Relaxed structures: Y2PtGa2

The outermost plane of Ga on both faces of a (010) film of Y2PtGa2 was replaced by Al, Ge or Pb. The film has 40 atoms in its cell. They relaxed, at the in-plane lattice that an earlier step gave it.

A (010) film of Y2PtGa2, about 8 Å thick (on the ordered crystal's own axes), relaxed in PBEsol:
40
Lattice="10.385 0.0011 0 -4.7585 9.3971 0 0 0 19.3869" pbc="T T F"
Ga 4.702 1.891 6.287
Ga 0.924 7.507 6.287
Y 1.009 4.524 6.53
Y 4.617 4.874 6.53
Pt 2.259 1.94 6.559
Pt 3.367 7.458 6.559
Ga 9.181 0.311 6.675
Y 7.575 2.826 6.74
Y -1.948 6.572 6.74
Ga -3.555 9.087 6.675
Ga 2.97 3.362 8.532
Ga 2.656 6.037 8.532
Y 3.434 0.148 8.634
Ga -1.07 4.461 8.571
Ga 6.697 4.937 8.571
Y 2.192 9.25 8.634
Y 0.296 1.824 8.746
Pt 5.544 2.527 8.653
Pt 0.083 6.872 8.653
Y 5.33 7.574 8.746
Y 7.71 2.876 10.641
Y -2.083 6.523 10.641
Pt 2.462 2.173 10.734
Pt 3.165 7.225 10.734
Ga 9.076 0.238 10.816
Y 4.571 4.551 10.753
Y 1.055 4.847 10.753
Ga -3.45 9.16 10.816
Ga 5.036 1.338 10.855
Ga 0.591 8.06 10.855
Y 0.431 1.873 12.647
Y 5.196 7.525 12.647
Ga -1.176 4.389 12.712
Ga 6.802 5.009 12.712
Pt 5.747 2.76 12.828
Pt -0.12 6.638 12.828
Y 6.997 0.176 12.857
Y -1.37 9.222 12.857
Ga 3.303 2.809 13.1
Ga 2.323 6.59 13.1

A (010) film of Y2PtGa2, about 8 Å thick (on the ordered crystal's own axes), relaxed in r2SCAN:
40
Lattice="10.385 0.0011 0 -4.7585 9.3971 0 0 0 19.3869" pbc="T T F"
Ga 4.703 1.909 6.249
Ga 0.923 7.49 6.249
Pt 2.267 1.942 6.512
Y 1.01 4.52 6.47
Y 4.617 4.878 6.47
Pt 3.359 7.456 6.512
Ga 9.187 0.301 6.611
Ga -3.561 9.097 6.611
Y 7.571 2.81 6.677
Y -1.945 6.588 6.677
Ga 2.972 3.358 8.51
Ga -1.073 4.47 8.527
Ga 6.7 4.929 8.527
Ga 2.654 6.04 8.51
Y 3.427 0.155 8.625
Pt 5.549 2.501 8.643
Pt 0.078 6.898 8.643
Y 2.199 9.243 8.625
Y 0.285 1.809 8.735
Y 5.341 7.589 8.735
Pt 2.457 2.199 10.744
Y 7.721 2.891 10.652
Y -2.094 6.507 10.652
Pt 3.17 7.199 10.744
Y 4.579 4.544 10.762
Y 1.048 4.854 10.762
Ga 9.079 0.23 10.86
Ga 5.034 1.342 10.877
Ga 0.593 8.057 10.877
Ga -3.453 9.168 10.86
Y 0.434 1.889 12.71
Y 5.192 7.509 12.71
Ga -1.181 4.398 12.776
Ga 6.808 5 12.776
Y 6.996 0.179 12.917
Pt 5.738 2.758 12.875
Pt -0.112 6.64 12.875
Y -1.37 9.219 12.917
Ga 3.302 2.791 13.138
Ga 2.324 6.607 13.138

A (010) film of Y2PtGa2, about 8 Å thick (on the ordered crystal's own axes), with Al for the outermost Ga, relaxed in PBEsol:
40
Lattice="10.385 0.0011 0 -4.7585 9.3971 0 0 0 19.8097" pbc="T T F"
Al 4.84 1.458 6.526
Al 0.786 7.94 6.526
Pt 2.457 2.035 6.807
Y 1.078 4.684 6.781
Y 4.548 4.714 6.781
Pt 3.17 7.363 6.807
Ga 9.154 0.147 6.878
Y 7.669 2.78 6.917
Y -2.042 6.619 6.917
Ga -3.528 9.251 6.878
Ga -1.079 4.465 8.707
Ga 6.705 4.933 8.707
Pt 5.557 2.535 8.751
Ga 2.927 3.34 8.849
Ga 2.699 6.058 8.849
Pt 0.07 6.863 8.751
Y 3.389 0.107 8.909
Y 2.237 9.291 8.909
Y 0.273 1.81 8.983
Y 5.354 7.589 8.983
Y 7.733 2.89 10.827
Y -2.107 6.508 10.827
Y 4.616 4.592 10.901
Y 1.01 4.806 10.901
Ga 5.079 1.36 10.961
Ga 0.548 8.039 10.961
Ga 9.084 0.235 11.103
Pt 2.449 2.164 11.059
Pt 3.177 7.234 11.059
Ga -3.458 9.163 11.103
Y 0.337 1.92 12.893
Ga -1.149 4.552 12.932
Ga 6.775 4.846 12.932
Y 5.29 7.478 12.893
Y 6.927 0.016 13.028
Pt 5.549 2.665 13.003
Pt 0.077 6.733 13.003
Y -1.301 9.383 13.028
Al 3.166 3.242 13.284
Al 2.461 6.156 13.284

A (010) film of Y2PtGa2, about 8 Å thick (on the ordered crystal's own axes), with Al for the outermost Ga, relaxed in r2SCAN:
40
Lattice="10.385 0.0011 0 -4.7585 9.3971 0 0 0 19.8097" pbc="T T F"
Al 4.859 1.462 6.448
Al 0.767 7.936 6.448
Y 1.078 4.73 6.705
Y 4.549 4.669 6.705
Ga 9.161 0.072 6.803
Pt 2.497 2.086 6.762
Y 7.684 2.741 6.844
Y -2.058 6.658 6.844
Pt 3.13 7.312 6.762
Ga -3.534 9.326 6.803
Ga -1.082 4.474 8.641
Ga 6.709 4.924 8.641
Pt 5.568 2.506 8.729
Pt 0.058 6.892 8.729
Ga 2.922 3.341 8.841
Ga 2.705 6.057 8.841
Y 3.389 0.132 8.892
Y 2.237 9.266 8.892
Y 0.262 1.796 9.003
Y 5.365 7.602 9.003
Y 7.744 2.903 10.807
Y -2.118 6.495 10.807
Y 4.617 4.568 10.918
Y 1.01 4.83 10.918
Ga 5.084 1.359 10.969
Ga 0.542 8.039 10.969
Pt 2.438 2.194 11.081
Pt 3.189 7.205 11.081
Ga 9.088 0.225 11.169
Ga -3.461 9.173 11.169
Y 0.322 1.959 12.965
Pt 5.509 2.614 13.048
Ga -1.155 4.628 13.007
Ga 6.782 4.771 13.007
Pt 0.117 6.784 13.048
Y 5.305 7.439 12.965
Y 3.457 0.031 13.104
Y 2.17 9.367 13.104
Al 3.147 3.238 13.362
Al 2.48 6.161 13.362

A (010) film of Y2PtGa2, about 8 Å thick (on the ordered crystal's own axes), with Ge for the outermost Ga, relaxed in PBEsol:
40
Lattice="10.385 0.0011 0 -4.7585 9.3971 0 0 0 19.8097" pbc="T T F"
Ge 4.946 1.423 6.491
Ge 0.68 7.975 6.491
Ga 9.152 0.103 6.844
Pt 2.481 2.123 6.814
Y 4.556 4.614 6.759
Y 1.071 4.784 6.759
Pt 3.145 7.275 6.814
Ga -3.526 9.295 6.844
Y 7.641 2.781 6.941
Y -2.014 6.617 6.941
Y 3.426 0.159 8.797
Pt 5.554 2.543 8.788
Ga -1.068 4.472 8.768
Ga 6.694 4.926 8.768
Pt 0.072 6.855 8.788
Y 2.201 9.239 8.797
Y 0.29 1.825 8.945
Ga 2.923 3.379 8.877
Ga 2.704 6.02 8.877
Y 5.337 7.574 8.945
Ga 5.083 1.321 10.933
Y 7.716 2.875 10.864
Y -2.089 6.523 10.864
Ga 0.544 8.077 10.933
Ga 9.073 0.228 11.041
Pt 2.452 2.157 11.022
Y 4.58 4.54 11.013
Y 1.047 4.858 11.013
Pt 3.175 7.241 11.022
Ga -3.447 9.17 11.041
Y 0.365 1.918 12.869
Y 5.261 7.48 12.869
Pt 5.525 2.576 12.996
Ga -1.147 4.596 12.966
Ga 6.773 4.802 12.966
Pt 0.102 6.822 12.996
Y 3.45 0.086 13.05
Y 2.176 9.313 13.05
Ge 3.06 3.276 13.319
Ge 2.567 6.122 13.319

A (010) film of Y2PtGa2, about 8 Å thick (on the ordered crystal's own axes), with Ge for the outermost Ga, relaxed in r2SCAN:
40
Lattice="10.385 0.0011 0 -4.7585 9.3971 0 0 0 19.8097" pbc="T T F"
Ge 4.958 1.408 6.439
Ge 0.669 7.99 6.439
Y 4.553 4.583 6.695
Y 1.074 4.815 6.695
Ga 9.165 0.056 6.791
Pt 2.502 2.155 6.783
Pt 3.125 7.244 6.783
Ga -3.539 9.342 6.791
Y 7.66 2.747 6.87
Y -2.034 6.651 6.87
Ga -1.075 4.482 8.694
Ga 6.702 4.916 8.694
Y 3.416 0.181 8.794
Pt 5.571 2.516 8.771
Pt 0.055 6.882 8.771
Y 2.21 9.217 8.794
Ga 2.917 3.378 8.865
Ga 2.709 6.02 8.865
Y 0.275 1.816 8.965
Y 5.352 7.582 8.965
Y 7.731 2.884 10.845
Y -2.104 6.514 10.845
Ga 5.088 1.321 10.945
Ga 0.538 8.077 10.945
Pt 2.434 2.184 11.039
Y 4.59 4.519 11.015
Y 1.037 4.879 11.015
Pt 3.192 7.215 11.039
Ga 9.081 0.218 11.116
Ga -3.454 9.18 11.116
Y 0.345 1.953 12.94
Y 5.281 7.446 12.94
Pt 5.504 2.545 13.027
Ga -1.159 4.644 13.019
Ga 6.786 4.754 13.019
Pt 0.123 6.853 13.027
Y 3.453 0.117 13.115
Y 2.174 9.281 13.115
Ge 3.048 3.291 13.371
Ge 2.578 6.107 13.371

A (010) film of Y2PtGa2, about 8 Å thick (on the ordered crystal's own axes), with Pb for the outermost Ga, relaxed in PBEsol:
40
Lattice="10.385 0.0011 0 -4.7585 9.3971 0 0 0 19.8097" pbc="T T F"
Pb 4.988 1.529 5.944
Pb 0.638 7.869 5.944
Ga 1.226 0.057 6.687
Ga 4.4 9.342 6.687
Y 4.549 4.617 6.769
Y 1.078 4.782 6.769
Pt 2.382 2.267 6.853
Pt 3.244 7.132 6.853
Y 7.787 2.751 7.021
Y -2.161 6.647 7.021
Y 3.433 0.234 8.694
Pt 5.586 2.516 8.725
Pt 0.041 6.883 8.725
Y 2.194 9.164 8.694
Ga -1.048 4.482 8.796
Ga 6.674 4.916 8.796
Y 0.315 1.847 9.019
Ga 2.958 3.399 8.951
Ga 2.669 5.999 8.951
Y 5.311 7.551 9.019
Y 7.691 2.853 10.791
Y -2.064 6.546 10.791
Ga 5.048 1.3 10.859
Ga 0.578 8.098 10.859
Ga 9.054 0.218 11.014
Ga -3.427 9.181 11.014
Pt 2.42 2.184 11.084
Y 4.573 4.466 11.115
Y 1.054 4.932 11.115
Pt 3.207 7.214 11.084
Y 0.219 1.948 12.789
Y 5.408 7.45 12.789
Y 3.457 0.083 13.041
Pt 5.623 2.433 12.957
Pt 0.003 6.965 12.957
Y 2.17 9.315 13.041
Ga 6.78 4.643 13.122
Ga -1.153 4.755 13.122
Pb 3.017 3.171 13.866
Pb 2.609 6.228 13.866

A (010) film of Y2PtGa2, about 8 Å thick (on the ordered crystal's own axes), with Pb for the outermost Ga, relaxed in r2SCAN:
40
Lattice="10.385 0.0011 0 -4.7585 9.3971 0 0 0 19.8097" pbc="T T F"
Pb 4.995 1.538 5.826
Pb 0.632 7.861 5.826
Ga 1.197 0.159 6.594
Ga 4.43 9.24 6.594
Y 4.547 4.61 6.702
Y 1.079 4.788 6.702
Pt 2.429 2.298 6.82
Pt 3.197 7.101 6.82
Y 7.812 2.701 6.949
Y -2.185 6.697 6.949
Y 3.428 0.257 8.681
Pt 5.603 2.483 8.694
Ga -1.059 4.487 8.716
Ga 6.685 4.911 8.716
Pt 0.023 6.915 8.694
Y 2.199 9.141 8.681
Ga 2.959 3.402 8.946
Ga 2.667 5.996 8.946
Y 0.314 1.842 9.056
Y 5.312 7.556 9.056
Y 7.692 2.858 10.754
Y -2.065 6.54 10.754
Ga 5.047 1.298 10.864
Ga 0.58 8.1 10.864
Ga 9.065 0.212 11.094
Pt 2.403 2.217 11.116
Y 4.578 4.443 11.129
Y 1.048 4.955 11.129
Pt 3.224 7.182 11.116
Ga -3.438 9.186 11.094
Y 0.194 1.998 12.861
Y 5.432 7.4 12.861
Pt 5.577 2.402 12.99
Pt 0.05 6.996 12.99
Y 3.459 0.09 13.108
Y 2.168 9.308 13.108
Ga 6.809 4.541 13.216
Ga -1.182 4.857 13.216
Pb 3.011 3.162 13.983
Pb 2.616 6.236 13.983
